Trigonal Co2NiMoO6 from first principles

This crystal was built from Mn2FeMoO6 (R3) by replacing Fe by Ni, then replacing Mn by Co.

We optimised the atoms and lattice with plane-wave PBEsol in VASP, keeping the symmetry. We then ran r2SCAN (Quantum ESPRESSO) on the result. For comparison we relaxed it with the machine-learned potential SevenNet-0.

Computing times, on virtual CPUs of a shared Intel Xeon server
Method | k-points | One run
PBEsol (VASP) | 8×8×8 | not given
r2SCAN (Quantum ESPRESSO) | 8×8×8 | 30 min on 16 CPUs
HSE06 (VASP) | 4×4×4 | not given
SevenNet-0 | n/a | under 1 s on 1 CPU
One run is the wall time to compute the 10-atom cell from scratch, at fixed geometry with those k-points, plus any analysis of its bands, orbitals and charges, which differs between methods.

PBEsol often misses the gap of magnetic compounds like this one. Bulk Co2NiMoO6 was computed with parallel spins. At its relaxed geometry under PBEsol, one antiparallel start ends about 25 meV per magnetic atom higher, and no other order was tried. A review of the runs doubts the spin moment per atom and band gap from r2SCAN (Quantum ESPRESSO), as the run may have ended in a false, metastable or unconverged electronic or spin state.

The crystal is trigonal (R3). Its primitive cell in fractional coordinates:
a, b, c = 5.43, 5.43, 5.43 Å; α, β, γ = 53.03°, 53.03°, 53.03°
O 0.3891 0.0703 0.708
O 0.0703 0.708 0.3891
O 0.708 0.3891 0.0703
O 0.5714 0.872 0.2077
O 0.872 0.2077 0.5714
O 0.2077 0.5714 0.872
Co 0.9788 0.9788 0.9788
Co 0.4786 0.4786 0.4786
Ni 0.2827 0.2827 0.2827
Mo 0.79 0.79 0.79

At 0 K, SevenNet-0 finds no imaginary vibration in a supercell of 80 atoms.

Property | Method and value
Formation energy (eV/atom) | PBEsol gives −1.274
Spin moment per atom (μB) | PBEsol gives 0.39, r2SCAN gives 0.59
Volume per atom (Å³) | PBEsol gives 9.47, SevenNet-0 gives 10.78
Bulk modulus (GPa) | SevenNet-0 gives 139

It has no band gap in PBEsol. PBEsol+DMFT in the program w2dynamics has no result, as its self-consistent loop didn't settle.